Relaxed structures: ZnAuAlO4

In ZnAuAlO4, every Zn atom was replaced by Cd or Hg. Each began in the structure of ZnAuAlO4, and the atoms and the lattice relaxed within its symmetry.

CdAuAlO4 (R3m), held on the lattice of ZnAuAlO4, relaxed in PBEsol (VASP):
{"group": "R3m", "cell": {"a": 3.32, "c": 24.937}, "sites": [["Al", "3a", 0, 0, 0.2165], ["Au", "3a", 0, 0, 0.993], ["Cd", "3a", 0, 0, 0.7774], ["O", "3a", 0, 0, 0.1451], ["O", "3a", 0, 0, 0.2904], ["O", "3a", 0, 0, 0.6937], ["O", "3a", 0, 0, 0.884]]}
